Relaxed structures: NiO8Cl2

Sheets with different numbers of (0001) layers were taken from layered NiO8Cl2, stacked as in the bulk. Indices refer to the conventional cell of the ordered crystal (R-3). Each sheet stands free in vacuum, and its atoms and in-plane lattice relaxed.

NiO8Cl2 (R-3), spin-polarized, relaxed in rev-vdW-DF2 (VASP):
{"group": "R-3", "cell": {"a": 4.738, "c": 21.394}, "sites": [["Cl", "6c", 0, 0, 0.2519], ["Ni", "3a", 0, 0, 0], ["O", "6c", 0, 0, 0.1857], ["O", "18f", 0.0114, 0.2992, 0.7239]]}

A sheet of NiO8Cl2 (R-3), 1 layer, spin-polarized, relaxed in rev-vdW-DF2 (VASP):
11
Lattice="4.7039 0 0 -2.3519 4.0737 0 0 0 19.3192" pbc="T T F"
O 0 2.716 6.479
Cl 0 2.716 7.899
O -0.658 1.491 8.42
O 1.39 2.758 8.42
O -0.732 3.898 8.42
Ni 0 0 9.66
O 3.084 0.176 10.899
O 0.962 1.315 10.899
O 3.01 2.583 10.899
Cl 2.352 1.358 11.421
O 2.352 1.358 12.84

A sheet of NiO8Cl2 (R-3), 2 layers, spin-polarized, relaxed in rev-vdW-DF2 (VASP):
22
Lattice="4.7138 0 0 -2.3569 4.0822 0 0 0 26.4504" pbc="T T F"
O 0 2.721 6.372
Cl 0 2.721 7.792
O -0.656 1.495 8.313
O 1.39 2.767 8.313
O -0.734 3.903 8.313
Ni 0 0 9.551
O 3.089 0.178 10.786
O 0.967 1.318 10.786
O 3.015 2.586 10.786
Cl 2.357 1.361 11.305
O 2.357 1.361 12.723
O 0 0 13.727
Cl 0 0 15.145
O 1.39 0.043 15.665
O 3.981 1.183 15.665
O 1.699 2.857 15.665
Ni 2.357 1.361 16.9
O 0.734 1.54 18.138
O -1.39 2.676 18.138
O 0.656 3.948 18.138
Cl 0 2.721 18.659
O 0 2.721 20.078
